Relaxed structures: KFeCr2O8

One point defect at a time was put into KFeCr2O8: O vacancy (site 2 of 3); Cr vacancy; Cr interstitial. The perfect cell has 36 atoms. Its lattice was held, and the atoms relaxed.

KFeCr2O8 (C2/m), spin-polarized, not the ground state, relaxed in r2SCAN:
{"group": "C2/m", "cell": {"a": 8.631, "b": 5.486, "c": 7.67, "beta": 94.85}, "sites": [["Cr", "4i", 0.1261, 0.5, 0.2928], ["Fe", "2c", 0, 0, 0.5], ["K", "2a", 0, 0, 0], ["O", "4i", 0.1847, 0.5, 0.1008], ["O", "4i", 0.2269, 0, 0.5573], ["O", "8j", 0.0197, 0.2507, 0.3168]]}

KFeCr2O8 (C2/m), spin-polarized, not the ground state, relaxed in PBEsol:
{"group": "C2/m", "cell": {"a": 8.704, "b": 5.469, "c": 7.658, "beta": 93.85}, "sites": [["Cr", "4i", 0.131, 0.5, 0.2924], ["Fe", "2c", 0, 0, 0.5], ["K", "2a", 0, 0, 0], ["O", "4i", 0.1884, 0.5, 0.0979], ["O", "4i", 0.2214, 0, 0.5618], ["O", "8j", 0.0256, 0.2493, 0.3191]]}

KFeCr2O8 (C2/m), spin-polarized, not the ground state, relaxed in HSE06:
{"group": "C2/m", "cell": {"a": 8.877, "b": 5.464, "c": 7.774, "beta": 93.12}, "sites": [["Cr", "4i", 0.1364, 0.5, 0.2922], ["Fe", "2c", 0, 0, 0.5], ["K", "2a", 0, 0, 0], ["O", "4i", 0.1876, 0.5, 0.1008], ["O", "4i", 0.2183, 0, 0.5724], ["O", "8j", 0.0344, 0.2521, 0.3212]]}

A neutral Cr vacancy in KFeCr2O8 (C2/m), 36-atom cell, spin-polarized, not the ground state, relaxed in r2SCAN:
35
Lattice="-8.6303 0 0.0725 3.7316 -2.7432 7.6113 -4.3152 8.2295 0.0363" pbc="T T T"
K -4.436 2.813 0.088
K -8.581 5.594 0.073
K -12.836 8.132 0.183
O -2.771 0.061 0.85
O -2.906 5.405 0.79
O -7.012 2.771 0.925
Cr -3.395 0.045 2.324
Cr -3.463 5.418 2.294
Cr -7.653 2.749 2.386
O -8.533 1.329 2.537
O -4.33 1.401 2.516
O -8.63 4.095 2.544
O -4.38 4.061 2.536
O -4.369 6.8 2.529
O -8.628 6.884 2.54
O -2.205 0.049 3.448
O -2.231 5.413 3.371
O -6.516 2.784 3.549
Fe -0.273 0.007 3.862
Fe -8.969 5.517 3.885
Fe -4.59 2.708 4.001
O -6.834 -0.26 4.197
O -2.64 2.796 4.269
O -7.117 5.635 4.521
O -0.483 1.436 5.205
O -4.784 1.64 5.201
O -4.889 4.254 5.248
O -0.597 -1.274 5.319
O -9.21 4.171 5.343
O -5.253 -1.34 5.369
O -6.43 -0.685 5.4
Cr -1.47 2.771 5.415
Cr -5.832 5.574 5.548
O -2.106 2.716 6.881
O -6.339 5.51 7.066

A neutral Cr vacancy in KFeCr2O8 (C2/m), 36-atom cell, spin-polarized, not the ground state, relaxed in PBEsol:
35
Lattice="-8.7041 0 -0.0057 3.8327 -2.7344 7.6428 -4.3521 8.2031 -0.0028" pbc="T T T"
K -4.492 2.802 0.062
K -12.946 8.065 0.081
O -2.889 5.391 0.734
O -2.73 0.085 0.803
O -7.053 2.764 0.839
Cr -3.339 0.034 2.29
Cr -7.661 2.735 2.321
Cr -3.414 5.393 2.256
O -8.523 1.304 2.494
O -4.296 1.378 2.511
O -4.317 4.023 2.513
O -8.649 4.074 2.505
O -8.59 6.824 2.453
O -4.318 6.767 2.519
O -2.15 5.419 3.31
O -2.127 0.035 3.393
O -6.484 2.779 3.453
Fe -8.993 5.491 3.804
Fe -0.209 0.002 3.881
Fe -4.594 2.692 3.947
O -6.954 -0.105 4.259
O -2.694 2.806 4.288
O -7.196 5.639 4.505
O -5.257 -1.271 5.118
O -0.531 1.444 5.203
O -4.833 1.634 5.159
O -4.953 4.237 5.181
O -0.594 -1.26 5.309
O -6.525 -0.915 5.252
O -0.6 4.189 5.255
Cr -1.498 2.785 5.419
Cr -5.878 5.563 5.505
O -2.114 2.744 6.9
O -6.361 5.495 7.037
K -4.845 2.866 7.629

A neutral Cr interstitial in KFeCr2O8 (C2/m), 36-atom cell, spin-polarized, not the ground state, relaxed in r2SCAN:
37
Lattice="-8.6303 0 0.0725 3.7316 -2.7432 7.6113 -4.3152 8.2295 0.0363" pbc="T T T"
K -8.522 5.442 0.109
O -3.196 0.028 0.57
O -6.79 3.173 0.928
O -2.502 5.045 0.877
Cr -3.525 0.019 2.136
O -3.732 7.01 2.237
O -8.03 1.204 2.269
Cr -7.552 2.882 2.297
Cr -3.242 5.335 2.261
Cr -6.363 0.006 2.454
O -4.817 1.222 2.494
O -8.728 4.016 2.523
O -4.418 4.215 2.527
O -9.119 7.014 2.487
O -2.171 -0.015 3.104
O -2.216 5.306 3.532
O -6.55 2.934 3.589
Fe -0.291 -0.032 3.709
Fe -8.938 5.452 3.939
Fe -4.666 2.815 3.984
O -6.912 -0.023 4.261
O -2.727 2.72 4.253
O -7.016 5.517 4.308
O -0.532 1.372 5.027
O -0.575 -1.361 5.116
O -4.85 -1.377 5.287
Cr -1.502 2.691 5.348
O -0.588 4.078 5.252
O -4.9 1.388 5.356
O -4.965 4.165 5.407
Cr -5.877 5.561 5.49
Cr -5.753 -0.019 5.554
O -2.07 2.616 6.846
O -6.447 -0.112 6.988
O -6.542 5.693 6.955
K -1.089 5.424 7.54
K -0.55 0.092 7.57

A neutral Cr interstitial in KFeCr2O8 (C2/m), 36-atom cell, spin-polarized, not the ground state, relaxed in PBEsol:
37
Lattice="-8.7041 0 -0.0057 3.8327 -2.7344 7.6428 -4.3521 8.2031 -0.0028" pbc="T T T"
K -8.565 5.388 0.043
O -3.227 0.011 0.517
O -6.768 3.203 0.908
O -2.47 4.984 0.875
Cr -3.558 0.011 2.088
O -8.021 1.201 2.183
O -3.702 6.989 2.194
Cr -7.538 2.866 2.266
Cr -3.205 5.323 2.258
Cr -6.366 0.004 2.392
O -4.823 1.206 2.448
O -9.162 6.989 2.413
O -8.716 4.011 2.5
O -4.381 4.196 2.554
O -2.159 -0.017 3.003
O -2.163 5.295 3.516
O -6.536 2.917 3.558
Fe -0.316 -0.037 3.659
Fe -8.983 5.399 3.887
Fe -4.674 2.851 3.99
O -6.93 -0.025 4.192
O -2.774 2.739 4.26
O -7.098 5.477 4.267
O -0.533 1.372 4.927
O -0.58 -1.346 5.036
O -4.83 -1.363 5.231
O -4.893 1.377 5.305
Cr -1.512 2.672 5.323
O -0.618 4.086 5.258
O -5.026 4.146 5.376
Cr -5.928 5.564 5.426
Cr -5.771 -0.022 5.455
O -2.041 2.536 6.835
O -2.213 -2.455 6.902
O -6.474 -0.12 6.891
K -0.478 0.102 7.528
K -1.017 5.439 7.552
